Relaxed structures: Hf

Shear strain was applied to pure Hf between [0001] and [11-20]. The strain is the decrease of the right angle between them, in hundredths of a radian. Only the atoms relaxed in the strained cells.

Hf (P63/mmc), relaxed in revPBE (SIESTA):
{"group": "P6_3/mmc", "cell": {"a": 3.219, "c": 5.088}, "sites": [["Hf", "2c", "1/3", "2/3", 0.25]]}

Hf (P63/mmc), +1.5% shear strain between [0001] and [11-20], relaxed in PBE (Quantum ESPRESSO):
{"group": "C2/c", "cell": {"a": 3.206, "b": 5.553, "c": 5.063, "beta": 90.86}, "sites": [["Hf", "4e", 0, 0.3334, 0.75]]}

Hf (P63/mmc), +1.5% shear strain between [0001] and [11-20], relaxed in revPBE (SIESTA):
{"group": "C2/c", "cell": {"a": 3.219, "b": 5.575, "c": 5.088, "beta": 90.86}, "sites": [["Hf", "4e", 0, 0.3334, 0.75]]}

Hf (P63/mmc), +3% shear strain between [0001] and [11-20], relaxed in PBE (Quantum ESPRESSO):
{"group": "C2/c", "cell": {"a": 3.207, "b": 5.553, "c": 5.064, "beta": 91.72}, "sites": [["Hf", "4e", 0, 0.3336, 0.75]]}

Hf (P63/mmc), +3% shear strain between [0001] and [11-20], relaxed in revPBE (SIESTA):
{"group": "C2/c", "cell": {"a": 3.219, "b": 5.575, "c": 5.088, "beta": 91.72}, "sites": [["Hf", "4e", 0, 0.3336, 0.75]]}

Hf (P63/mmc), +4.5% shear strain between [0001] and [11-20], relaxed in revPBE (SIESTA):
{"group": "C2/c", "cell": {"a": 3.22, "b": 5.575, "c": 5.089, "beta": 92.58}, "sites": [["Hf", "4e", 0, 0.3338, 0.75]]}
